Relaxed structures from a DFT study of In on Al's site in AlP (F-43m)

They can include metastable forms and reference structures, such as a clean host or a free molecule. Learned potentials proposed many of the starting structures, and made any amorphous part.

A periodic cell (Al26InP27), relaxed in r2SCAN:
54
Lattice="-8.2175 0 8.2175 0 8.2175 8.2175 -8.2175 8.2175 0" pbc="T T T"
Al -2.747 5.469 2.736
Al -5.472 8.208 2.756
Al -8.22 10.969 2.757
P -4.118 4.104 4.107
P -6.856 6.843 4.11
P -9.594 9.585 4.105
Al -2.749 2.729 5.477
Al -5.487 5.469 5.48
Al -0.011 5.467 5.47
Al -8.226 8.213 5.477
Al -2.767 8.211 5.46
Al -5.489 10.955 5.478
P -6.858 4.103 6.849
P -9.596 6.845 6.847
P -4.118 6.845 6.848
P -12.34 9.585 6.849
P -6.857 9.586 6.846
P -9.599 12.324 6.845
In -8.229 0.031 8.212
Al -5.468 2.754 8.223
Al -8.227 5.472 8.218
Al -2.753 5.467 8.217
Al -10.966 8.212 8.217
Al -5.486 8.215 8.216
Al -8.227 10.953 8.216
Al -2.769 10.973 8.211
Al -5.481 13.683 8.22
P -9.595 4.101 9.585
P -12.336 6.845 9.587
P -6.857 6.847 9.584
P -9.598 9.586 9.586
P -4.113 9.585 9.585
P -12.33 12.335 9.586
P -6.857 12.323 9.587
P -9.652 15.004 9.65
P -14.992 9.658 9.667
Al -5.488 5.476 10.957
Al -8.227 8.213 10.954
Al -2.759 8.21 10.97
Al -5.486 10.948 10.955
Al -10.966 10.955 10.954
Al -8.223 13.682 10.964
P -9.599 6.846 12.324
P -12.337 9.591 12.324
P -6.86 9.586 12.326
P -15.075 12.333 12.331
P -9.598 12.332 12.318
P -12.337 15.066 12.325
Al -5.476 8.212 13.681
Al -8.23 10.973 13.674
Al -10.966 13.694 13.693
P -9.68 9.666 14.978
P -15.013 15.003 15.004
P -12.342 12.334 15.062

A periodic cell (Al26InP27, charge +2), relaxed in r2SCAN:
54
Lattice="-8.2175 0 8.2175 0 8.2175 8.2175 -8.2175 8.2175 0" pbc="T T T"
Al -5.35 5.456 0.119
Al -5.481 8.028 2.617
Al -5.432 2.746 2.759
Al -0.221 3.096 3.093
P -4.033 4.107 4.115
P -6.86 6.801 4.076
P -9.506 9.548 4.091
Al -2.939 8.219 5.351
Al -5.481 5.433 5.452
Al -10.94 5.479 5.472
Al -8.143 8.19 5.496
Al -13.567 8.326 5.473
Al -10.818 11.025 5.471
Al -5.507 10.955 5.495
Al -0.006 5.723 5.72
P -6.871 4.062 6.804
P -9.533 6.821 6.821
P -4.167 6.832 6.834
P -12.118 9.617 6.796
P -6.842 9.6 6.87
P -9.542 12.405 6.933
Al -5.481 2.605 8.031
Al -2.928 5.361 8.226
Al -8.153 5.483 8.196
Al -10.836 8.203 8.213
Al -5.484 8.217 8.228
In -0.714 8.278 8.229
Al -2.82 11.016 8.214
Al -8.184 10.971 8.257
P -14.847 8.835 8.852
P -9.525 4.091 9.55
P -12.125 6.791 9.616
P -6.855 6.866 9.598
P -9.559 9.611 9.612
P -4.093 9.587 9.589
P -12.525 12.195 9.575
P -6.805 12.338 9.613
P -9.839 14.845 9.738
Al -11.031 10.922 10.914
Al -10.834 5.46 11.023
Al -5.512 5.498 10.96
Al -2.808 8.216 11.013
Al -8.189 8.251 10.977
Al -8.226 13.634 10.971
P -12.523 9.581 12.182
P -6.807 9.605 12.344
P -9.657 12.299 12.277
P -9.556 6.924 12.397
P -12.356 15.055 12.358
P -15.07 12.523 12.524
Al -8.239 10.979 13.614
P -9.876 9.764 14.805
P -12.357 12.371 15.046
P -14.748 15.39 15.409

A periodic cell (Al63InP64), relaxed in r2SCAN:
128
Lattice="-10.9567 0 10.9567 0 10.9567 10.9567 -10.9567 10.9567 0" pbc="T T T"
Al -2.763 2.764 0
Al -8.196 8.197 0.001
Al -5.479 2.74 2.739
Al -8.217 5.477 2.74
Al -2.74 5.48 2.74
Al -5.478 8.218 2.741
Al -2.76 0 2.761
Al 0.002 2.763 2.763
Al -10.955 8.197 2.761
Al -8.193 10.955 2.764
P -4.108 4.109 4.109
P -6.847 6.848 4.109
P -9.587 9.588 4.112
P -12.326 12.329 4.109
Al -5.478 0.003 5.479
Al -8.218 2.74 5.477
Al -10.957 5.48 5.479
Al -5.478 5.476 5.479
Al -13.696 8.219 5.481
Al -8.216 8.217 5.48
Al -2.741 8.217 5.478
Al -10.956 10.958 5.48
Al -13.695 13.696 5.481
Al -8.216 13.698 5.482
P -6.847 4.109 6.849
P -9.586 6.849 6.847
P -4.109 6.847 6.848
P -12.325 9.589 6.849
P -6.846 9.589 6.847
P -15.065 12.329 6.849
P -9.587 12.328 6.849
P -12.325 15.068 6.848
Al -8.196 0.001 8.196
Al -10.956 2.764 8.194
Al -13.697 5.484 8.217
Al -8.216 5.48 8.217
Al -16.433 8.219 8.217
Al -10.955 8.217 8.218
Al -5.479 8.217 8.217
Al -0.001 8.198 8.197
Al -13.695 10.957 8.218
Al -8.216 10.956 8.218
Al -2.763 10.955 8.194
Al -16.434 13.696 8.219
Al -10.956 13.697 8.218
Al -5.481 13.698 8.217
Al -13.695 16.434 8.218
Al -8.218 16.436 8.218
P -9.586 4.112 9.587
P -12.325 6.85 9.588
P -6.846 6.849 9.587
P -15.065 9.588 9.588
P -9.586 9.588 9.587
P -4.11 9.588 9.588
P -17.805 12.328 9.588
P -12.326 12.328 9.588
P -6.848 12.328 9.588
P -15.066 15.068 9.588
P -9.587 15.067 9.588
P -12.327 17.806 9.587
In -10.958 0.011 10.955
Al -8.194 2.763 10.958
Al -16.435 5.48 10.956
Al -10.957 5.479 10.958
Al -5.478 5.48 10.958
Al -13.696 8.217 10.958
Al -8.216 8.217 10.957
Al -2.759 8.198 10.957
Al -16.434 10.957 10.957
Al -10.957 10.957 10.957
Al -5.478 10.958 10.957
Al -13.696 13.697 10.957
Al -8.217 13.697 10.957
Al -10.957 16.436 10.957
P -12.327 4.111 12.328
P -15.067 6.849 12.328
P -9.587 6.85 12.326
P -17.803 9.588 12.326
P -12.327 9.589 12.327
P -6.848 9.589 12.326
P -15.065 12.328 12.327
P -9.587 12.329 12.326
P -4.109 12.328 12.327
P -17.794 15.079 12.331
P -12.326 15.068 12.326
P -6.847 15.068 12.326
P -15.076 17.797 12.328
P -9.586 17.805 12.327
P -20.458 12.409 12.412
P -12.403 20.466 12.406
Al -8.216 5.483 13.698
Al -10.957 8.217 13.697
Al -5.479 8.219 13.697
Al -13.697 10.957 13.697
Al -8.217 10.957 13.696
Al -16.432 13.698 13.698
Al -10.957 13.697 13.696
Al -13.696 16.436 13.696
P -12.327 6.849 15.067
P -15.067 9.589 15.067
P -9.587 9.589 15.064
P -17.793 12.333 15.077
P -12.326 12.328 15.065
P -6.848 12.329 15.065
P -20.54 15.079 15.077
P -15.065 15.07 15.065
P -9.588 15.068 15.066
P -17.804 17.809 15.066
P -12.329 17.797 15.077
P -15.076 20.545 15.077
Al -10.955 5.48 16.436
Al -8.217 8.219 16.434
Al -16.435 10.959 16.436
Al -10.957 10.957 16.434
Al -13.697 13.698 16.432
Al -16.435 16.437 16.435
P -12.327 9.588 17.803
P -15.076 12.333 17.794
P -9.587 12.328 17.803
P -17.805 15.069 17.806
P -12.331 15.079 17.793
P -20.542 17.798 17.795
P -15.066 17.808 17.804
P -17.794 20.545 17.793
P -12.413 12.413 20.456
P -15.077 15.079 20.539
P -17.794 17.796 20.541
P -20.464 20.466 20.465

A periodic cell (Al26InP27), relaxed in HSE06:
54
Lattice="-8.2175 0 8.2175 0 8.2175 8.2175 -8.2175 8.2175 0" pbc="T T T"
Al -2.748 5.47 2.74
Al -0.012 2.756 2.762
Al -5.464 8.207 2.76
P -4.119 4.105 4.108
P -6.855 6.846 4.11
P -9.598 9.584 4.11
Al -2.746 2.736 5.479
Al -5.486 5.472 5.479
Al -0.012 5.456 5.459
Al -8.226 8.212 5.479
Al -2.771 8.209 5.452
Al -5.492 10.952 5.481
P -6.857 4.106 6.847
P -9.595 6.85 6.849
P -4.118 6.847 6.846
P -12.335 9.586 6.844
P -6.859 9.584 6.85
P -9.596 12.327 6.848
In -8.23 0.031 8.214
Al -5.464 2.755 8.216
Al -8.226 5.475 8.215
Al -2.766 5.457 8.216
Al -10.968 8.213 8.216
Al -5.487 8.212 8.217
Al -8.226 10.954 8.216
Al -2.77 10.974 8.218
Al -5.472 13.676 8.218
P -9.596 4.109 9.585
P -12.333 6.844 9.586
P -6.861 6.85 9.585
P -9.595 9.584 9.582
P -4.119 9.585 9.586
P -12.336 12.328 9.595
P -6.857 12.326 9.585
P -14.984 9.672 9.68
P -9.662 14.988 9.654
Al -5.489 5.482 10.953
Al -8.228 8.215 10.956
Al -2.761 8.212 10.969
Al -10.962 10.951 10.952
Al -5.488 10.952 10.955
Al -8.222 13.676 10.973
P -9.596 6.846 12.323
P -12.337 9.599 12.324
P -6.856 9.584 12.325
P -15.066 12.329 12.323
P -9.606 12.331 12.324
P -12.335 15.064 12.324
Al -5.473 8.211 13.681
Al -8.225 10.975 13.67
Al -10.965 13.698 13.698
P -9.69 9.674 14.968
P -15.01 14.989 14.996
P -12.337 12.328 15.056

A periodic cell (Al26InP27, charge +2), relaxed in HSE06:
54
Lattice="-8.2175 0 8.2175 0 8.2175 8.2175 -8.2175 8.2175 0" pbc="T T T"
Al -5.346 5.452 0.119
Al -5.459 8.017 2.631
Al -5.439 2.748 2.764
Al -0.231 3.107 3.103
P -4.042 4.109 4.115
P -6.859 6.801 4.076
P -9.513 9.542 4.091
Al -2.951 8.216 5.34
Al -5.478 5.439 5.453
Al -10.934 5.485 5.476
Al -8.14 8.191 5.497
Al -13.562 8.327 5.466
Al -5.515 10.946 5.498
Al -10.815 11.035 5.463
Al -0.006 5.723 5.718
P -6.868 4.07 6.804
P -9.529 6.826 6.827
P -4.158 6.83 6.834
P -12.108 9.619 6.784
P -6.848 9.598 6.879
P -9.542 12.413 6.931
Al -5.466 2.612 8.016
Al -2.938 5.35 8.227
Al -8.151 5.485 8.2
Al -10.843 8.202 8.213
Al -5.481 8.212 8.223
In -0.703 8.284 8.245
Al -2.834 11.017 8.206
Al -8.186 10.978 8.255
P -14.808 8.83 8.854
P -9.534 4.091 9.543
P -12.117 6.78 9.619
P -6.856 6.874 9.597
P -9.553 9.605 9.601
P -4.106 9.591 9.587
P -12.526 12.187 9.585
P -6.805 12.339 9.614
P -9.861 14.829 9.755
Al -11.019 10.919 10.905
Al -10.83 5.456 11.034
Al -5.519 5.496 10.953
Al -2.826 8.216 11.015
Al -8.191 8.251 10.979
Al -8.228 13.627 10.979
P -12.516 9.599 12.177
P -6.812 9.603 12.346
P -9.666 12.298 12.28
P -9.553 6.926 12.403
P -12.36 15.04 12.356
P -15.064 12.527 12.531
Al -8.238 10.986 13.614
P -9.89 9.766 14.79
P -12.363 12.373 15.029
P -14.733 15.394 15.408

A periodic cell (Al26InP27), relaxed in DD-RSH-CAM:
54
Lattice="-8.2175 0 8.2175 0 8.2175 8.2175 -8.2175 8.2175 0" pbc="T T T"
Al -2.748 5.47 2.74
Al -0.012 2.758 2.763
Al -5.463 8.206 2.762
P -4.119 4.105 4.108
P -6.855 6.846 4.111
P -9.598 9.584 4.11
Al -2.746 2.736 5.479
Al -5.486 5.471 5.479
Al -0.012 5.455 5.458
Al -8.226 8.212 5.479
Al -2.773 8.208 5.45
Al -5.492 10.951 5.482
P -6.857 4.107 6.847
P -4.118 6.847 6.846
P -9.595 6.85 6.849
P -12.334 9.586 6.844
P -6.859 9.584 6.85
P -9.596 12.327 6.848
In -8.23 0.031 8.214
Al -5.463 2.756 8.216
Al -8.226 5.475 8.215
Al -2.767 5.456 8.215
Al -10.968 8.213 8.216
Al -5.488 8.212 8.217
Al -8.226 10.953 8.216
Al -2.772 10.976 8.218
Al -5.47 13.675 8.218
P -9.596 4.11 9.585
P -12.333 6.844 9.586
P -6.861 6.851 9.585
P -9.595 9.584 9.582
P -4.119 9.585 9.586
P -12.336 12.328 9.596
P -6.856 12.326 9.585
P -14.979 9.677 9.686
P -9.667 14.983 9.659
Al -5.489 5.482 10.953
Al -8.228 8.215 10.956
Al -2.763 8.212 10.97
Al -10.961 10.95 10.952
Al -5.488 10.952 10.955
Al -8.222 13.674 10.974
P -9.596 6.846 12.322
P -12.337 9.6 12.324
P -6.856 9.585 12.325
P -15.065 12.329 12.323
P -9.607 12.331 12.324
P -12.335 15.063 12.324
Al -5.471 8.211 13.68
Al -8.225 10.976 13.669
Al -10.964 13.698 13.698
P -9.696 9.68 14.963
P -15.005 14.984 14.991
P -12.337 12.329 15.056

A periodic cell (Al26InP27, charge +2), relaxed in DD-RSH-CAM:
54
Lattice="-8.2175 0 8.2175 0 8.2175 8.2175 -8.2175 8.2175 0" pbc="T T T"
Al -5.347 5.454 0.121
Al -5.465 8.02 2.625
Al -5.439 2.748 2.761
Al -0.226 3.099 3.095
P -4.04 4.109 4.115
P -6.858 6.805 4.077
P -9.511 9.541 4.088
Al -2.942 8.215 5.349
Al -5.482 5.437 5.453
Al -10.938 5.479 5.47
Al -8.143 8.192 5.497
Al -13.565 8.327 5.471
Al -10.812 11.031 5.463
Al -5.509 10.95 5.492
Al -0.007 5.725 5.719
P -6.868 4.067 6.808
P -9.534 6.821 6.821
P -4.165 6.833 6.835
P -12.11 9.621 6.787
P -6.844 9.601 6.87
P -9.541 12.411 6.931
Al -5.471 2.608 8.021
Al -2.932 5.359 8.226
Al -8.153 5.485 8.199
Al -10.84 8.203 8.212
Al -5.487 8.215 8.226
In -0.707 8.285 8.243
Al -2.833 11.016 8.208
Al -8.184 10.974 8.254
P -14.818 8.832 8.855
P -9.53 4.088 9.541
P -12.117 6.784 9.62
P -6.855 6.867 9.6
P -9.558 9.61 9.606
P -4.106 9.59 9.588
P -12.523 12.19 9.577
P -6.808 12.34 9.613
P -9.855 14.832 9.755
Al -11.025 10.921 10.912
Al -10.828 5.453 11.027
Al -5.515 5.492 10.956
Al -2.824 8.215 11.014
Al -8.19 8.252 10.977
Al -8.226 13.631 10.979
P -12.516 9.586 12.181
P -6.809 9.604 12.345
P -9.658 12.296 12.28
P -9.552 6.924 12.398
P -12.363 15.046 12.357
P -15.07 12.527 12.53
Al -8.236 10.983 13.617
P -9.888 9.773 14.792
P -12.364 12.374 15.035
P -14.73 15.397 15.415
